Relaxed structures: La4O3S3

In La4O3S3, every S atom was replaced by Se or Te. Each began in the structure of La4O3S3, and the atoms and the lattice relaxed within its symmetry.

La4O3S3 (P2/m), unstable to distortion according to a learned potential, relaxed in PBEsol (VASP):
{"group": "P2/m", "cell": {"a": 6.711, "b": 3.891, "c": 8.162, "beta": 97.8}, "sites": [["La", "2m", 0.2072, 0, 0.6609], ["La", "2n", 0.2961, 0.5, 0.1194], ["O", "1f", 0, 0.5, 0.5], ["O", "2n", 0.3436, 0.5, 0.8349], ["S", "1a", 0, 0, 0], ["S", "2m", 0.3532, 0, 0.3498]]}

La4O3Se3 (P2/m), held on the lattice of La4O3S3, relaxed in PBEsol (VASP):
{"group": "P2/m", "cell": {"a": 6.711, "b": 3.891, "c": 8.162, "beta": 97.8}, "sites": [["La", "2m", 0.1851, 0, 0.6705], ["La", "2n", 0.3071, 0.5, 0.1191], ["O", "1f", 0, 0.5, 0.5], ["O", "2n", 0.3368, 0.5, 0.8339], ["Se", "1a", 0, 0, 0], ["Se", "2m", 0.3427, 0, 0.3596]]}
